Relaxed structures: Sn9Pb3O16

In Sn9Pb3O16, every Pb atom was replaced by Si or Ge. Each began in the structure of Sn9Pb3O16, and the atoms and the lattice relaxed within its symmetry.

Sn9Pb3O16 (C222), relaxed in r2SCAN:
{"group": "C222", "cell": {"a": 12.4, "b": 12.418, "c": 6.411}, "sites": [["O", "4e", 0.1739, 0.5, 0], ["O", "4f", 0.1675, 0.5, 0.5], ["O", "4g", 0, 0.176, 0], ["O", "4h", 0, 0.175, 0.5], ["O", "8l", 0.0147, 0.3866, 0.7385], ["O", "8l", 0.1188, 0.0182, 0.2508], ["Pb", "2a", 0, 0, 0], ["Pb", "2b", 0, 0.5, 0], ["Pb", "2d", 0, 0, 0.5], ["Sn", "2c", 0, 0.5, 0.5], ["Sn", "8l", 0.0909, 0.2437, 0.2519], ["Sn", "8l", 0.24, 0.4097, 0.7463]]}

Sn9Si3O16 (C222), relaxed in PBEsol:
{"group": "C222", "cell": {"a": 11.68, "b": 11.916, "c": 5.742}, "sites": [["O", "4e", 0.1516, 0, 0], ["O", "4f", 0.1506, 0, 0.5], ["O", "4g", 0, 0.3261, 0], ["O", "4h", 0, 0.3468, 0.5], ["O", "8l", 0.0086, 0.1003, 0.252], ["O", "8l", 0.1108, 0.4901, 0.7228], ["Si", "2a", 0, 0, 0], ["Si", "2c", 0, 0.5, 0.5], ["Si", "2d", 0, 0, 0.5], ["Sn", "2b", 0, 0.5, 0], ["Sn", "8l", 0.1003, 0.2555, 0.7387], ["Sn", "8l", 0.2323, 0.1015, 0.2549]]}

Sn9Ge3O16 (C222), relaxed in PBEsol:
{"group": "C222", "cell": {"a": 11.869, "b": 12.007, "c": 5.938}, "sites": [["Ge", "2a", 0, 0, 0], ["Ge", "2c", 0, 0.5, 0.5], ["Ge", "2d", 0, 0, 0.5], ["O", "4e", 0.1592, 0, 0], ["O", "4f", 0.1582, 0, 0.5], ["O", "4g", 0, 0.3279, 0], ["O", "4h", 0, 0.3399, 0.5], ["O", "8l", 0.0116, 0.1059, 0.2511], ["O", "8l", 0.1127, 0.4877, 0.7338], ["Sn", "2b", 0, 0.5, 0], ["Sn", "8l", 0.099, 0.2574, 0.744], ["Sn", "8l", 0.2348, 0.0998, 0.2533]]}

Sn9Ge3O16 (C222), held on the lattice of Sn9Pb3O16, relaxed in r2SCAN:
{"group": "C222", "cell": {"a": 12.4, "b": 12.419, "c": 6.411}, "sites": [["Ge", "2a", 0, 0, 0], ["Ge", "2b", 0, 0.5, 0], ["Ge", "2d", 0, 0, 0.5], ["O", "4e", 0.1565, 0.5, 0], ["O", "4f", 0.168, 0.5, 0.5], ["O", "4g", 0, 0.1523, 0], ["O", "4h", 0, 0.1518, 0.5], ["O", "8l", 0.0099, 0.3946, 0.7656], ["O", "8l", 0.1016, 0.0113, 0.2473], ["Sn", "2c", 0, 0.5, 0.5], ["Sn", "8l", 0.0872, 0.2278, 0.2469], ["Sn", "8l", 0.2372, 0.4143, 0.7555]]}

Sn9Ge3O16 (C222), held on the lattice of Sn9Pb3O16, relaxed in PBEsol:
{"group": "C222", "cell": {"a": 12.289, "b": 12.31, "c": 6.453}, "sites": [["Ge", "2a", 0, 0, 0], ["Ge", "2b", 0, 0.5, 0], ["Ge", "2d", 0, 0, 0.5], ["O", "4e", 0.1572, 0.5, 0], ["O", "4f", 0.1689, 0.5, 0.5], ["O", "4g", 0, 0.1534, 0], ["O", "4h", 0, 0.1531, 0.5], ["O", "8l", 0.0115, 0.3932, 0.7652], ["O", "8l", 0.1028, 0.0127, 0.2473], ["Sn", "2c", 0, 0.5, 0.5], ["Sn", "8l", 0.0892, 0.2278, 0.2468], ["Sn", "8l", 0.2367, 0.4122, 0.7556]]}
